Relaxed structures: In2GaAlTe4

One point defect at a time was put into In2GaAlTe4: Te-on-Ga antisite; Ga interstitial. The perfect cell has 32 atoms. Its lattice was held, and the atoms relaxed.

In2GaAlTe4 (I-42m), relaxed in PBEsol:
{"group": "I-42m", "cell": {"a": 8.292, "c": 6.676}, "sites": [["Al", "2b", 0, 0, 0.5], ["Ga", "2a", 0, 0, 0], ["In", "4c", 0, 0.5, 0], ["Te", "8i", 0.1755, 0.1755, 0.7494]]}

A neutral Te-on-Ga antisite in In2GaAlTe4 (I-42m), 32-atom cell, relaxed in PBEsol:
{"group": "I-4m2", "cell": {"a": 11.726, "c": 13.352}, "sites": [["Al", "4e", 0, 0, 0.2591], ["Al", "4f", 0, 0.5, 0.0028], ["Ga", "2b", 0, 0, 0.5], ["Ga", "2c", 0, 0.5, 0.25], ["Ga", "2d", 0, 0.5, 0.75], ["In", "8g", 0.2486, 0.2486, 0.5], ["In", "8h", 0.2477, 0.2523, 0.25], ["Te", "2a", 0, 0, 0], ["Te", "8i", 0, 0.1792, 0.3786], ["Te", "8i", 0, 0.1863, 0.8523], ["Te", "8i", 0, 0.3223, 0.1253], ["Te", "8i", 0, 0.3251, 0.6235]]}

A neutral Te-on-Ga antisite in In2GaAlTe4 (I-42m), 32-atom cell, relaxed in r2SCAN:
{"group": "I-4m2", "cell": {"a": 12.127, "c": 13.538}, "sites": [["Al", "4e", 0, 0, 0.2608], ["Al", "4f", 0, 0.5, 0.0026], ["Ga", "2b", 0, 0, 0.5], ["Ga", "2c", 0, 0.5, 0.25], ["Ga", "2d", 0, 0.5, 0.75], ["In", "8g", 0.2434, 0.2434, 0.5], ["In", "8h", 0.2485, 0.2515, 0.25], ["Te", "2a", 0, 0, 0], ["Te", "8i", 0, 0.1717, 0.3798], ["Te", "8i", 0, 0.1773, 0.8508], ["Te", "8i", 0, 0.3308, 0.125], ["Te", "8i", 0, 0.333, 0.6237]]}

A neutral Ga interstitial in In2GaAlTe4 (I-42m), 32-atom cell, relaxed in PBEsol:
33
Lattice="8.2918 0 6.6759 8.2918 0 -6.6759 0 8.2918 6.6759" pbc="T T T"
Al 8.307 0.09 -3.503
Te 6.816 1.454 -1.806
Te 11.047 2.704 -1.822
In 8.279 4.147 -1.537
Ga 8.32 0.016 -0.144
In 4.122 0.054 -0.116
In 12.482 0.091 -0.115
In 8.297 4.197 1.29
Te 1.522 1.478 1.504
Te 9.813 1.471 1.499
Te 5.543 2.724 1.495
Te 13.861 2.682 1.519
Te 11.061 5.696 1.491
Te 6.8 6.952 1.535
In 4.194 0.043 3.21
Al 8.355 0.101 3.21
In 12.438 0.054 3.224
Ga 4.173 4.22 3.199
Ga 12.479 4.23 3.191
In 8.345 4.341 4.11
Te 6.779 1.448 4.832
Te 11.029 2.7 4.812
Te 9.814 6.951 4.811
Te 5.576 5.713 4.876
Te 13.835 5.706 4.915
Te 1.553 6.961 4.862
Ga 8.299 0.029 6.519
Al 4.168 4.182 6.52
Al 12.38 4.182 6.52
In 8.145 3.73 6.833
Te 11.027 5.735 8.22
Te 6.864 6.904 8.274
Ga 8.523 4.734 9.213
